Crystal record: Ca3V6Cu2Al (C2/m)

The starting structure is that of Ca3Cu2Al7 (R-3m), with the Al on one of its sites replaced by V.

VASP relaxed the atoms and the lattice in PBE, with PBE PAW potentials (Al, Ca_pv, V_pv, Cu), a 520 eV cutoff, Gaussian smearing of 0.1 eV and 6×6×6 k-points along the computed cell's own vectors. The spins are collinear and spin–orbit coupling is left out, so no moment has an orbital part. An atom's moment is the part within a sphere round it, so the atoms' moments needn't add up to the cell's. In a test, such moments on V to Ni lay typically 0.2 to 0.4 μB from measured ordered moments. In a test, a search of spin orders like the one below ended with antiparallel spins for three in four known antiferromagnets, and with parallel ones for seven in eight ferromagnets.

Computing times, on virtual CPUs of a shared Intel Xeon server
Method | k-points | Work | Runs | Total CPU time
PBE (VASP) | 6×6×6 | 1 cell of 24 atoms, relaxed | 13 | 37 h
A total includes any relaxation, mostly from another method's geometry, and further runs for band edges, spin states, other properties or references, whose cells and meshes can differ.

The relaxed crystal lies within 0.1 Å of the higher symmetry R-3m. In a test of crystals so near a higher symmetry, about one in twenty had stopped over 1 meV per atom short of its minimum. The PBE formation energy is against the pure elements, each relaxed by the same method, and has no fitted corrections. In a test on known compounds, such values lay typically 0.05 eV per atom from measured enthalpies, and over 0.18 in one case of ten.

The crystal is monoclinic (C2/m). Its 24-atom cell in POSCAR format:
Ca3V6Cu2Al
1.0
-2.62 4.5379 0
2.6215 4.5388 0.0101
2.5846 1.4922 -18.5642
Al Ca V Cu
2 6 12 4
Direct
0.25 0.5 0.75
0.75 0.5 0.25
0 0 0
0.9278 0.1444 0.7851
0.5722 0.8556 0.7149
0.5 0 0.5
0.4278 0.1444 0.2851
0.0722 0.8556 0.2149
0.9787 0.572 0.8822
0.4493 0.572 0.8822
0.4535 0.0929 0.8811
0.0465 0.9071 0.6189
0.5213 0.428 0.6178
0.0507 0.428 0.6178
0.4787 0.572 0.3822
0.9493 0.572 0.3822
0.9535 0.0929 0.3811
0.5465 0.9071 0.1189
0.0213 0.428 0.1178
0.5507 0.428 0.1178
0.3333 0.3334 0.0028
0.1667 0.6666 0.4972
0.8333 0.3334 0.5028
0.6667 0.6666 0.9972

Spin moments in μB, in the same order of atoms:
PBE: −0.01 0.01 0.00 0.00 0.00 0.00 0.00 0.00 0.90 0.90 −1.33 −1.33 0.90 0.90 −0.90 −0.90 1.33 1.33 −0.90 −0.90 0.00 0.00 0.00 0.00

Property | Method and value
Net spin moment of the 24-atom cell | PBE gives 0.00 μB
Formation energy | PBE gives 0.343 eV/atom
Volume | PBE gives 18.41 Å³ per atom

In PBE the state given has antiparallel spins that cancel, and no gap or one of under 0.1 eV. Its spins started with sizes of 2.5 μB on V. The cell was doubled to hold this order. The crystal was first relaxed from a start with parallel spins, and two other patterns of signs were then tried at that geometry. The lower lay 4 meV per atom of V below the first state, so it was relaxed in its turn and is the one given. The first had no atom with a moment of 0.1 μB or more, with a net moment of 0.00 μB for this cell. So small a difference leaves the true order open. The relaxation kept the symmetry of the atoms and their starting spins. Any distortions of under 0.02 Å were then averaged out. The crystal started in the space group R-3m and ended in C2/m. That change may belong to this one state at 0 K, and need not be seen in a sample.

As the formation energy is positive, the crystal is unstable against its elements in this method.